Relaxed structures: MoReS4

Sheets with different numbers of (100) layers were taken from layered MoReS4, stacked as in the bulk. Indices refer to the conventional cell of the ordered crystal (Cm). On the hexagonal axes of the simpler crystal in which Mo and Re aren't told apart, (100) is of the type {0001}. Each sheet stands free in vacuum, and its atoms and in-plane lattice relaxed.

A sheet of MoReS4 (Cm), 3 layers, relaxed in PBE+D3(BJ) (VASP):
18
Lattice="5.4693 0 0 0 3.1144 0 0 0 28.2789" pbc="T T F"
S 3.639 0 6.469
S 0.914 1.557 6.609
Re 5.345 0 8.117
Mo 2.839 1.557 8.114
S 0.915 1.557 9.633
S 3.635 0 9.758
S 2.72 1.557 12.507
S 5.464 0 12.62
Mo 1.908 0 14.141
Re 4.441 1.557 14.133
S 5.46 0 15.658
S 2.722 1.557 15.771
S 1.798 0 18.523
S 4.551 1.557 18.648
Re 3.512 0 20.16
Mo 1 1.557 20.167
S 4.545 1.557 21.673
S 1.803 0 21.809
